Pd3AgAu4In4 (P3m1)

Pd3AgAu4In4 was derived from Ni3AgCu4In4 (P3m1; itself made from Cu2In by substitution) by replacing Ni by Pd, then replacing Cu by Au.

How was it computed?
VASP relaxed the cell in r2SCAN, with PBE PAW potentials (Pd, Ag, In_d, Au), a 500 eV cutoff, Gaussian smearing of 0.1 eV. A copy was also relaxed with PBEsol (VASP) and the machine-learned potential SevenNet-0.

Computing times, on virtual CPUs of a shared Intel Xeon server
Method | k-points | One run
r2SCAN (VASP) | 9×9×3 | 3.3 min on 16 CPUs
PBEsol (VASP) | 9×9×3 | 2.4 min on 4 CPUs
TASK (VASP) | 9×9×3 | 24 min on 6 CPUs
SevenNet-0 | n/a | under 1 s on 1 CPU
One run is the wall time to compute the 12-atom cell from scratch, at fixed geometry with those k-points, plus any analysis of its bands, orbitals and charges, which differs between methods.

A machine-learned potential finds that this structure, once disturbed, distorts and gains at least 23 meV per atom. The density of states is a broadened average over interpolated bands, and can be 20% or more from the value at the Fermi level itself. The k-mesh alone can make changes of about 3% in the density of states, so its trend here is hardly resolved.

What does the calculation predict?
Property | Method and value
Formation energy (eV/atom) | r2SCAN gives −0.273, PBEsol gives −0.258, SevenNet-0 gives −0.258
Volume per atom (Å³) | r2SCAN gives 18.00, PBEsol gives 17.50, SevenNet-0 gives 18.64
Density of states within 0.4 eV of E_F (states/eV per atom) | r2SCAN gives 0.32, PBEsol gives 0.33

It has no band gap in r2SCAN.

What is known of its stability?
At 0 K, SevenNet-0 finds it unstable against strain.

Where are the atoms?
The crystal is trigonal (P3m1). Its primitive cell in extended XYZ format, in Å:
12
Lattice="4.6452 0 0 -2.3226 4.0228 0 0 0 11.5606" pbc="T T T"
Pd 2.323 1.341 4.138
Pd 0 2.682 5.792
Pd 0 2.682 8.661
Au 0 2.682 11.542
Au 0 2.682 2.963
Au 0 0 1.737
Au 2.323 1.341 9.708
Ag 0 0 7.51
In 0 0 4.616
In 2.323 1.341 1.263
In 0 0 10.341
In 2.323 1.341 6.874